Relaxed structures: HfZr2Pd

One point defect at a time was put into HfZr2Pd: Pd-on-Zr antisite; Hf vacancy; Hf interstitial. The perfect cell has 32 atoms. Its lattice was held, and the atoms relaxed.

HfZr2Pd (P4/mmm), relaxed in PBEsol:
{"group": "P4/mmm", "cell": {"a": 3.253, "c": 7.486}, "sites": [["Hf", "1a", 0, 0, 0], ["Pd", "1b", 0, 0, 0.5], ["Zr", "2h", 0.5, 0.5, 0.2712]]}

A neutral Pd-on-Zr antisite in HfZr2Pd (P4/mmm), 32-atom cell, relaxed in r2SCAN:
{"group": "I4mm", "cell": {"a": 9.287, "c": 15.169}, "sites": [["Hf", "8d", 0, 0.2519, 0.5019], ["Hf", "8d", 0, 0.2574, 0.9999], ["Pd", "2a", 0, 0, 0.1052], ["Pd", "8d", 0, 0.242, 0.7469], ["Pd", "8d", 0, 0.243, 0.2532], ["Zr", "2a", 0, 0, 0.3636], ["Zr", "2a", 0, 0, 0.6341], ["Zr", "2a", 0, 0, 0.8659], ["Zr", "4b", 0, 0.5, 0.1387], ["Zr", "4b", 0, 0.5, 0.3628], ["Zr", "8c", 0.2454, 0.2454, 0.1393], ["Zr", "8c", 0.2486, 0.2486, 0.8658]]}

A neutral Pd-on-Zr antisite in HfZr2Pd (P4/mmm), 32-atom cell, relaxed in PBEsol:
{"group": "I4mm", "cell": {"a": 9.201, "c": 14.973}, "sites": [["Hf", "8d", 0, 0.2519, 0.5016], ["Hf", "8d", 0, 0.2568, 0.0004], ["Pd", "2a", 0, 0, 0.1059], ["Pd", "8d", 0, 0.2411, 0.2527], ["Pd", "8d", 0, 0.2412, 0.7471], ["Zr", "2a", 0, 0, 0.3645], ["Zr", "2a", 0, 0, 0.633], ["Zr", "2a", 0, 0, 0.8667], ["Zr", "4b", 0, 0.5, 0.1389], ["Zr", "4b", 0, 0.5, 0.3622], ["Zr", "8c", 0.2455, 0.2455, 0.1391], ["Zr", "8c", 0.2487, 0.2487, 0.866]]}

A neutral Hf vacancy in HfZr2Pd (P4/mmm), 32-atom cell, relaxed in r2SCAN:
{"group": "I4/mmm", "cell": {"a": 9.287, "c": 15.169}, "sites": [["Hf", "2b", 0, 0, 0.5], ["Hf", "4c", 0, 0.5, 0], ["Hf", "8h", 0.2337, 0.2337, 0.5], ["Pd", "4d", 0, 0.5, 0.25], ["Pd", "4e", 0, 0, 0.2462], ["Pd", "8f", 0.25, 0.25, 0.25], ["Zr", "16n", 0, 0.243, 0.1226], ["Zr", "16n", 0, 0.2524, 0.3577]]}

A neutral Hf vacancy in HfZr2Pd (P4/mmm), 32-atom cell, relaxed in PBEsol:
{"group": "I4/mmm", "cell": {"a": 9.201, "c": 14.973}, "sites": [["Hf", "2b", 0, 0, 0.5], ["Hf", "4c", 0, 0.5, 0], ["Hf", "8h", 0.2363, 0.2363, 0.5], ["Pd", "4d", 0, 0.5, 0.25], ["Pd", "4e", 0, 0, 0.2482], ["Pd", "8f", 0.25, 0.25, 0.25], ["Zr", "16n", 0, 0.243, 0.1244], ["Zr", "16n", 0, 0.2525, 0.3587]]}

A neutral Hf interstitial in HfZr2Pd (P4/mmm), 32-atom cell, relaxed in r2SCAN:
33
Lattice="-6.5666 6.5666 0 -6.5666 -6.5666 0 6.5666 0 7.5845" pbc="T T T"
Hf -6.392 0.171 0.061
Hf -3.479 3.089 0.075
Hf -3.135 -3.136 0.16
Hf -0.163 -0.166 0.181
Hf -3.347 0.046 0.244
Hf -6.52 3.219 0.246
Zr -8.208 -1.642 1.346
Zr -4.929 -4.93 2.112
Zr -4.901 -1.674 2.133
Zr -1.619 1.618 2.115
Zr -8.24 1.664 2.133
Zr -4.948 4.95 2.117
Zr -1.648 -1.648 2.273
Zr -4.937 1.629 2.329
Pd -7.005 -0.444 3.284
Pd -2.837 3.729 3.287
Pd -6.618 -3.232 3.563
Pd -9.795 -0.051 3.566
Pd -3.176 -3.176 3.895
Pd -0.111 -0.108 3.87
Pd -0.063 -3.21 4.11
Pd -3.211 -0.061 4.112
Zr -5.836 0.739 5.211
Hf -4.019 2.545 5.158
Zr 1.644 1.646 5.433
Zr 1.753 -1.383 5.624
Zr -1.384 1.752 5.628
Zr -1.639 4.924 5.58
Zr -1.888 -5.029 5.663
Zr -5.029 -1.884 5.661
Zr -1.643 -1.644 5.718
Hf 0.287 -3.514 7.412
Hf -3.518 0.287 7.411

A neutral Hf interstitial in HfZr2Pd (P4/mmm), 32-atom cell, relaxed in PBEsol:
33
Lattice="-6.5062 6.5062 0 -6.5062 -6.5062 0 6.5062 0 7.4865" pbc="T T T"
Hf -6.358 0.149 0.046
Hf -3.423 3.082 0.063
Hf -3.103 -3.102 0.159
Hf -0.175 -0.174 0.19
Hf -3.332 0.06 0.233
Hf -6.446 3.175 0.232
Zr -8.129 -1.623 1.369
Zr -4.885 -4.884 2.083
Zr -4.85 -1.655 2.094
Zr -1.606 1.597 2.08
Zr -8.162 1.657 2.094
Zr -4.91 4.9 2.079
Zr -1.635 -1.635 2.237
Zr -4.896 1.611 2.319
Pd -6.911 -0.403 3.261
Pd -2.835 3.672 3.26
Pd -6.582 -3.171 3.495
Pd -9.679 -0.076 3.493
Pd -3.144 -3.144 3.844
Pd -0.113 -0.113 3.819
Pd -0.066 -3.182 4.046
Pd -3.182 -0.066 4.045
Hf -3.997 2.51 5.121
Zr -5.775 0.729 5.212
Zr 1.63 1.63 5.333
Zr 1.743 -1.368 5.541
Zr -1.369 1.743 5.541
Zr -1.624 4.883 5.511
Zr -1.87 -4.986 5.575
Zr -4.985 -1.871 5.576
Zr -1.628 -1.628 5.665
Hf 0.263 -3.456 7.325
Hf -3.456 0.263 7.325
